Computed properties of BNbO4 (I-4)

This crystal was modelled from BVO4 (I-4) by replacing V by Nb.

We optimised the atoms and lattice with plane-wave HSE06 in our DFT code, keeping the symmetry. For comparison we relaxed it with r2SCAN (our DFT code), the machine-learned potential PET-OMat-S and SCAN (VASP).

Computing times, on virtual CPUs of a shared AMD EPYC server
Method | k-points | One run
HSE06 (our DFT code) | 7×7×7 | 60 s on 2 CPUs
r2SCAN (our DFT code) | 7×7×7 | 30 s on 1 CPU
SCAN (VASP) | 7×7×7 | not given
HSEsol (our DFT code) | 3×3×3 | 20 s on 1 CPU
HSE06+BSE (VASP) | 6×6×6 | not given
PET-OMat-S | n/a | under 1 s on 1 CPU
One run is the wall time to compute the 6-atom cell from scratch, at fixed geometry with those k-points, plus any analysis of its bands, orbitals and charges, which differs between methods. Semilocal runs correct the energies, forces and stresses of HSEsol (our DFT code) for a coarse k-mesh, and a single run's time leaves them out. The time of a method with +BSE in its name includes its semilocal bands and screening, but not the run whose gap it borrows.

The relaxed crystal lies within 0.1 Å of the higher symmetry F-43m. In a test of crystals so near a higher symmetry, about one in twenty had stopped over 1 meV per atom short of its minimum.

Property | Method and value
Band gap (eV) | HSE06 gives 6.20, r2SCAN gives 4.96, SCAN gives 4.98
Formation energy (eV/atom) | HSE06 gives −2.585, r2SCAN gives −2.637, SCAN gives −2.723
Volume per atom (Å³) | HSE06 gives 18.05, r2SCAN gives 18.26, PET-OMat-S gives 18.82, SCAN gives 17.65
Bulk modulus (GPa) | PET-OMat-S gives 94
Harmonic-mean electron mass (m_e) | SCAN gives 2.631
Shear modulus (GPa) | PET-OMat-S gives 35
Debye temperature from elasticity (K) | PET-OMat-S gives 470
Highest TO phonon at Γ (cm⁻¹) | HSE06 gives 1158, r2SCAN gives 1134, PET-OMat-S gives 1102

In HSE06 the gap is indirect. The hybrid HSEsol in our DFT code disagrees on the bulk modulus, giving 145 GPa. PBEsol in our DFT code disagrees on the bulk modulus, giving 124 GPa. Excitons were added by the Bethe-Salpeter equation (HSE06+BSE, in VASP), on PBEsol bands moved rigidly to the gap of HSE06. In tests, such excitons' binding energies lay up to 35% above those of published calculations. The ions are held still. In a polar crystal their screening weakens the real binding, at times severalfold if it is well under 1 eV. The equation's k-mesh and limited bands can put its refractive index 5% off, or 10% near the absorption edge. HSE06's gap is often 1 to 3 eV too narrow in a wide-gap crystal, and about 1 eV in a thin film, which puts the excitons too low by as much, and an index up to 15% too high. In HSE06+BSE, the lowest direct exciton's binding energy is 2.13 eV, the lowest bright exciton's energy is 4.55 eV and the mean refractive index at 589 nm is 1.76. The binding energy counts from the smallest direct gap, and that exciton is dark or weak.

At 0 K, HSE06 finds no imaginary vibration at the zone centre, though r2SCAN finds it unstable, with imaginary vibration at the zone centre (down to 31i cm⁻¹).

The crystal is tetragonal, I-4 (No. 82), with a = 5.351 Å, c = 7.562 Å. Its sites are B 2d (1/2, 0, 1/4); O 8g (0.278, 0.004, 0.139); Nb 2a (0, 0, 0). Nb has 4 O at 1.82 Å; B has 4 O at 1.46 Å.